Relaxed structures from a DFT study of Al on Ge's site in GeO2 (P42/mnm)

They can include metastable forms, forms that only their symmetry keeps from distorting, and reference structures, such as a clean host or a free molecule. Many lattices were held, and may come from another functional.

A supercell with the defect (1 Al, 23 Ge and 48 O atoms, charge -1), relaxed in r2SCAN:
72
Lattice="-8.8416 0 0 0 -8.8416 0 -4.4208 -4.4208 8.6625" pbc="T T T"
O -7.485 -7.485 0
O -3.077 -7.487 0
O -5.764 -5.764 0
O -1.354 -5.765 0
Ge -4.421 -4.421 0
Ge 0 -4.421 0
O -7.487 -3.077 0
O -3.077 -3.078 0
O -5.765 -1.355 0
O -1.356 -1.356 0
Ge -4.421 0 0
Al 0 0 0
O -5.278 -7.984 1.446
O -0.86 -7.981 1.441
Ge -2.185 -6.656 1.445
Ge -6.641 -6.642 1.429
O -7.984 -5.278 1.445
O -3.556 -5.285 1.447
O -5.285 -3.556 1.447
O -0.857 -3.564 1.445
Ge -6.656 -2.185 1.445
Ge -2.2 -2.2 1.429
O -7.981 -0.86 1.441
O -3.564 -0.858 1.445
O -10.196 -10.196 2.889
O -5.765 -10.195 2.893
Ge -8.841 -8.842 2.856
Ge -4.421 -8.842 2.887
O -7.487 -7.487 2.889
O -3.076 -7.488 2.893
O -10.195 -5.765 2.893
O -5.775 -5.775 2.883
Ge -8.841 -4.421 2.887
Ge -4.421 -4.421 2.888
O -7.488 -3.076 2.893
O -3.066 -3.066 2.883
O -7.984 -9.699 4.326
O -3.562 -9.7 4.331
O -9.699 -7.984 4.326
O -5.279 -7.983 4.331
Ge -6.631 -6.631 4.331
Ge -2.21 -6.631 4.331
O -7.983 -5.28 4.331
O -3.563 -5.278 4.336
O -9.701 -3.562 4.331
O -5.278 -3.564 4.336
Ge -6.631 -2.21 4.331
Ge -2.21 -2.21 4.331
O -10.196 -10.196 5.78
O -5.775 -10.186 5.769
Ge -8.841 -8.842 5.775
Ge -4.421 -8.842 5.775
O -7.487 -7.487 5.78
O -3.067 -7.497 5.77
O -10.186 -5.775 5.77
O -5.775 -5.776 5.773
Ge -8.841 -4.421 5.775
Ge -4.421 -4.421 5.807
O -7.497 -3.067 5.769
O -3.066 -3.066 5.773
O -9.698 -12.405 7.217
O -5.281 -12.402 7.221
Ge -11.062 -11.062 7.233
Ge -6.606 -11.077 7.217
O -12.405 -9.699 7.217
O -7.977 -9.706 7.215
O -9.706 -7.977 7.215
O -5.278 -7.985 7.217
Ge -11.077 -6.606 7.217
Ge -6.621 -6.621 7.233
O -12.402 -5.281 7.221
O -7.985 -5.278 7.217

A supercell with the defect (1 Al, 63 Ge and 128 O atoms, charge -1), relaxed in r2SCAN:
192
Lattice="-8.8416 -8.8416 0 8.8416 -8.8416 0 0 -8.8416 11.55" pbc="T T T"
O -1.357 -14.604 0
Ge -0.005 -13.267 0
O -3.067 -11.908 0
O 1.349 -11.908 0
O -5.763 -10.198 0
O -1.349 -10.191 0
O 3.066 -10.19 0
Ge -4.425 -8.846 0
Ge 0 -8.842 0
Ge 4.425 -8.837 0
O -7.484 -7.484 0
O -3.066 -7.493 0
O 1.349 -7.492 0
O 5.763 -7.485 0
O -5.761 -5.761 0
O -1.349 -5.775 0
O 3.067 -5.775 0
Ge -4.421 -4.421 0
Ge 0.005 -4.417 0
Ge 4.421 -4.421 0
O -3.08 -3.081 0
O 1.357 -3.079 0
O -1.358 -1.358 0
Al 0 0 0
O -0.861 -16.822 1.44
Ge -2.184 -15.499 1.444
Ge 2.2 -15.483 1.427
O -3.558 -14.125 1.444
O 0.859 -14.112 1.445
O -5.284 -12.399 1.444
O -0.858 -12.397 1.445
O 3.56 -12.401 1.446
Ge -2.21 -11.052 1.445
Ge 2.211 -11.052 1.444
Ge -6.658 -11.025 1.444
Ge 6.641 -11.042 1.427
O -7.981 -9.702 1.44
O -3.555 -9.7 1.445
O 0.858 -9.7 1.446
O 5.271 -9.701 1.445
O -5.271 -7.983 1.445
O -0.858 -7.983 1.446
O 3.555 -7.983 1.445
Ge -2.211 -6.631 1.444
Ge 2.21 -6.631 1.445
O -3.559 -5.282 1.446
O 0.858 -5.287 1.445
O -0.859 -3.571 1.445
Ge 0 -17.683 2.849
O -3.08 -16.327 2.893
O 1.356 -16.327 2.886
O -1.356 -14.603 2.893
O 3.07 -14.613 2.88
Ge -4.421 -13.262 2.879
Ge -0.002 -13.263 2.887
Ge 4.421 -13.263 2.886
O -7.485 -11.921 2.893
O -3.067 -11.909 2.891
O 1.349 -11.908 2.89
O 5.772 -11.911 2.88
O -5.762 -10.198 2.893
O -1.35 -10.191 2.891
O 3.066 -10.19 2.89
O 7.485 -10.197 2.886
Ge -4.421 -8.844 2.887
Ge 0 -8.842 2.893
Ge 4.421 -8.839 2.887
O -3.066 -7.493 2.89
O 1.35 -7.492 2.891
O -1.349 -5.776 2.89
O 3.067 -5.774 2.891
Ge 0.002 -4.421 2.887
O 0.858 -18.541 4.322
O -0.858 -16.825 4.322
O 3.566 -16.823 4.331
Ge -2.208 -15.475 4.328
Ge 2.211 -15.472 4.322
O -3.563 -14.121 4.331
O 0.86 -14.118 4.331
O 5.28 -14.122 4.332
O -5.279 -12.404 4.331
O -0.857 -12.4 4.334
O 3.562 -12.403 4.332
O 7.982 -12.407 4.331
Ge -2.21 -11.051 4.336
Ge 2.21 -11.051 4.333
Ge 6.63 -11.053 4.322
Ge -6.634 -11.049 4.328
O -3.558 -9.699 4.334
O 0.858 -9.7 4.338
O 5.276 -9.702 4.331
O -0.858 -7.984 4.338
O 3.558 -7.984 4.334
Ge -2.209 -6.632 4.333
Ge 2.21 -6.632 4.336
O 0.857 -5.283 4.334
O -1.353 -19.036 5.769
Ge 0 -17.683 5.759
O -3.07 -16.331 5.774
O 1.353 -16.331 5.769
O -5.773 -14.614 5.779
O -1.352 -14.613 5.774
O 3.069 -14.614 5.771
Ge -4.421 -13.262 5.772
Ge 0 -13.262 5.775
Ge 4.421 -13.262 5.777
O -7.49 -11.911 5.774
O -3.069 -11.911 5.779
O 1.352 -11.911 5.776
O 5.773 -11.911 5.771
O -5.772 -10.193 5.774
O -1.353 -10.194 5.781
O 3.07 -10.193 5.776
Ge -4.421 -8.842 5.775
Ge 0 -8.842 5.791
Ge 4.421 -8.842 5.775
O -3.069 -7.49 5.776
O 1.353 -7.489 5.781
O -1.352 -5.772 5.776
Ge 0 -4.421 5.775
O -0.857 -21.242 7.216
Ge -2.21 -19.893 7.214
Ge 2.21 -19.893 7.217
O -3.558 -18.541 7.216
O 0.858 -18.541 7.212
O -5.276 -16.823 7.219
O -0.858 -16.825 7.212
O 3.558 -16.826 7.216
Ge -6.63 -15.472 7.228
Ge -2.21 -15.474 7.217
Ge 2.21 -15.474 7.214
Ge 6.634 -15.475 7.222
O -7.982 -14.118 7.219
O -3.562 -14.122 7.218
O 0.857 -14.125 7.216
O 5.279 -14.121 7.219
O -5.28 -12.403 7.218
O -0.86 -12.407 7.219
O 3.563 -12.404 7.219
Ge -2.211 -11.053 7.228
Ge 2.208 -11.05 7.222
O -3.566 -9.702 7.219
O 0.858 -9.7 7.228
O -0.858 -7.984 7.228
Ge -0.002 -22.104 8.663
O -3.067 -20.75 8.659
O 1.349 -20.749 8.66
O -1.35 -19.033 8.659
O 3.066 -19.032 8.66
Ge -4.421 -17.686 8.663
Ge 0 -17.683 8.657
Ge 4.421 -17.681 8.663
O -7.485 -16.327 8.664
O -3.066 -16.334 8.66
O 1.35 -16.333 8.659
O 5.762 -16.327 8.657
O -5.772 -14.613 8.67
O -1.349 -14.617 8.66
O 3.067 -14.616 8.659
O 7.485 -14.603 8.658
Ge -4.421 -13.262 8.664
Ge 0.002 -13.262 8.663
Ge 4.421 -13.263 8.671
O -3.07 -11.911 8.67
O 1.356 -11.921 8.657
O -1.356 -10.197 8.664
O 3.079 -10.198 8.657
Ge 0 -8.842 8.701
O 0.859 -22.954 10.105
O -0.858 -21.238 10.105
O 3.559 -21.243 10.104
Ge -2.21 -19.894 10.105
Ge 2.211 -19.894 10.106
O -3.555 -18.541 10.105
O 0.858 -18.542 10.104
O 5.271 -18.542 10.105
O -5.271 -16.824 10.105
O -0.858 -16.825 10.104
O 3.555 -16.825 10.105
O 7.981 -16.822 10.11
Ge -6.641 -15.483 10.123
Ge -2.211 -15.472 10.106
Ge 2.21 -15.473 10.105
Ge 6.658 -15.5 10.106
O -3.56 -14.124 10.104
O 0.858 -14.128 10.105
O 5.284 -14.126 10.106
O -0.859 -12.412 10.105
O 3.558 -12.399 10.106
Ge -2.2 -11.042 10.123
Ge 2.184 -11.025 10.106
O 0.861 -9.703 10.11

A supercell with the defect (1 Al, 23 Ge and 48 O atoms, charge -1), relaxed in HSE06:
72
Lattice="-8.834 0 0 0 -8.834 0 -4.417 -4.417 8.6365" pbc="T T T"
O -7.475 -7.475 0
O -3.072 -7.48 0
O -5.76 -5.76 0
O -1.354 -5.762 0
Ge -4.417 -4.417 0
Ge 0 -4.417 0
O -7.48 -3.072 0
O -3.074 -3.074 0
O -5.762 -1.354 0
O -1.359 -1.359 0
Ge -4.417 0 0
Al 0 0 0
O -5.271 -7.978 1.441
O -0.86 -7.974 1.441
Ge -2.183 -6.651 1.441
Ge -6.635 -6.635 1.425
O -7.978 -5.271 1.441
O -3.554 -5.28 1.443
O -5.28 -3.554 1.443
O -0.856 -3.563 1.441
Ge -6.651 -2.183 1.441
Ge -2.199 -2.199 1.425
O -7.974 -0.86 1.441
O -3.563 -0.856 1.441
Ge -8.834 -8.834 2.848
O -10.189 -10.189 2.881
O -5.762 -10.188 2.885
Ge -4.417 -8.834 2.879
O -7.479 -7.479 2.881
O -3.072 -7.48 2.884
O -10.188 -5.762 2.884
O -5.771 -5.771 2.874
Ge -8.834 -4.417 2.879
Ge -4.417 -4.417 2.878
O -7.48 -3.072 2.884
O -3.063 -3.063 2.874
O -7.979 -9.689 4.314
O -3.56 -9.691 4.318
O -9.689 -7.979 4.314
O -5.274 -7.977 4.318
Ge -6.626 -6.626 4.318
Ge -2.208 -6.626 4.318
O -7.977 -5.274 4.318
O -3.562 -5.272 4.322
O -9.691 -3.56 4.318
O -5.272 -3.562 4.323
Ge -6.626 -2.209 4.318
Ge -2.209 -2.209 4.318
O -10.188 -10.188 5.762
O -5.771 -10.179 5.752
Ge -8.834 -8.834 5.758
Ge -4.417 -8.834 5.758
O -7.48 -7.48 5.762
O -3.063 -7.489 5.752
O -10.179 -5.771 5.752
O -5.772 -5.772 5.755
Ge -8.834 -4.417 5.758
Ge -4.417 -4.417 5.788
O -7.489 -3.063 5.752
O -3.062 -3.062 5.755
O -9.688 -12.395 7.195
O -5.277 -12.391 7.196
Ge -11.052 -11.052 7.211
Ge -6.6 -11.068 7.196
O -12.395 -9.688 7.195
O -7.971 -9.697 7.193
O -9.697 -7.971 7.194
O -5.273 -7.98 7.195
Ge -11.068 -6.6 7.196
Ge -6.616 -6.616 7.211
O -12.391 -5.277 7.196
O -7.98 -5.273 7.195

A supercell with the defect (1 Al, 23 Ge and 48 O atoms, charge -1), relaxed in PBEsol:
72
Lattice="-8.8986 0 0 0 -8.8986 0 -4.4493 -4.4493 8.7285" pbc="T T T"
O -7.535 -7.535 0
O -3.095 -7.533 0
O -5.803 -5.803 0
O -1.365 -5.803 0
Ge -4.449 -4.449 0
Ge 0 -4.449 0
O -7.533 -3.095 0
O -3.095 -3.095 0
O -5.803 -1.365 0
O -1.363 -1.363 0
Ge -4.449 0 0
Al 0 0 0
O -0.862 -8.036 1.447
Ge -6.685 -6.685 1.439
Ge -2.214 -2.213 1.439
O -8.036 -0.862 1.447
O -5.311 -8.037 1.456
Ge -2.197 -6.701 1.456
O -8.037 -5.311 1.456
O -3.58 -5.319 1.458
O -5.319 -3.58 1.458
O -0.861 -3.588 1.456
Ge -6.701 -2.197 1.456
O -3.588 -0.861 1.456
O -10.263 -10.263 2.911
O -5.804 -10.262 2.915
Ge -8.898 -8.899 2.877
Ge -4.449 -8.899 2.909
O -7.534 -7.534 2.911
O -3.094 -7.535 2.915
O -10.262 -5.804 2.915
O -5.815 -5.814 2.904
Ge -8.898 -4.449 2.909
Ge -4.449 -4.449 2.909
O -7.535 -3.094 2.915
O -3.084 -3.084 2.904
O -8.037 -9.76 4.359
O -3.586 -9.761 4.364
O -9.76 -8.037 4.359
O -5.312 -8.035 4.364
Ge -6.674 -6.674 4.364
Ge -2.225 -6.674 4.364
O -8.036 -5.313 4.364
O -3.588 -5.311 4.37
O -9.762 -3.587 4.364
O -5.311 -3.588 4.369
Ge -6.674 -2.225 4.364
Ge -2.225 -2.225 4.364
O -10.264 -10.264 5.824
O -5.813 -10.254 5.814
Ge -8.899 -8.899 5.82
Ge -4.449 -8.899 5.819
O -7.533 -7.533 5.824
O -3.085 -7.544 5.814
O -10.254 -5.813 5.814
O -5.814 -5.814 5.818
Ge -8.898 -4.449 5.819
O -7.544 -3.085 5.814
O -3.085 -3.085 5.817
Ge -4.45 -4.449 5.851
O -9.76 -12.487 7.272
O -5.312 -12.486 7.281
Ge -6.647 -11.151 7.272
Ge -11.134 -11.134 7.289
O -12.487 -9.76 7.272
O -8.029 -9.768 7.27
O -9.768 -8.029 7.27
O -5.311 -8.037 7.272
Ge -6.663 -6.663 7.289
Ge -11.15 -6.647 7.273
O -12.486 -5.312 7.282
O -8.037 -5.311 7.272
